Relaxed structures: K2UO4

Films of K2UO4 with (001) faces were cut to different thicknesses. Each has the bulk's composition, and bare surfaces. The in-plane lattice was held at the bulk's, and all atoms relaxed.

K2UO4 (I4/mmm), relaxed in r2SCAN+D3(BJ)-ATM:
{"group": "I4/mmm", "cell": {"a": 4.329, "c": 13.134}, "sites": [["K", "4e", 0, 0, 0.3489], ["O", "4c", 0, 0.5, 0], ["O", "4e", 0, 0, 0.1467], ["U", "2a", 0, 0, 0]]}

The (001) surface of K2UO4 (I4/mmm), 6.6 Å film, relaxed in r2SCAN+D3(BJ)-ATM:
7
Lattice="4.3293 0 0 0 4.3293 0 0 0 16.9815" pbc="T T F"
K 0 0 6.533
O 2.165 2.165 6.573
O 2.165 0 8.491
O 0 2.165 8.491
U 2.165 2.165 8.491
K 0 0 10.449
O 2.165 2.165 10.408

The (001) surface of K2UO4 (I4/mmm), 13.2 Å film, relaxed in r2SCAN+D3(BJ)-ATM:
14
Lattice="4.3293 0 0 0 4.3293 0 0 0 23.5673" pbc="T T F"
K 0 0 6.546
O 2.165 2.165 6.577
O 2.165 0 8.484
O 0 2.165 8.484
U 2.165 2.165 8.493
O 2.165 2.165 10.423
K 0 0 10.487
O 0 0 13.145
K 2.165 2.165 13.08
U 0 0 15.074
O 2.165 0 15.083
O 0 2.165 15.083
O 0 0 16.99
K 2.165 2.165 17.022

The (001) surface of K2UO4 (I4/mmm), 19.8 Å film, relaxed in r2SCAN+D3(BJ)-ATM:
21
Lattice="4.3293 0 0 0 4.3293 0 0 0 30.1532" pbc="T T F"
K 0 0 6.554
O 2.165 2.165 6.587
O 2.165 0 8.494
O 0 2.165 8.494
U 2.165 2.165 8.503
O 2.165 2.165 10.432
K 0 0 10.495
O 0 0 13.149
K 2.165 2.165 13.091
U 0 0 15.077
O 2.165 0 15.077
O 0 2.165 15.077
O 0 0 17.004
K 2.165 2.165 17.063
K 0 0 19.658
O 2.165 2.165 19.721
O 2.165 0 21.659
O 0 2.165 21.659
U 2.165 2.165 21.65
K 0 0 23.599
O 2.165 2.165 23.566
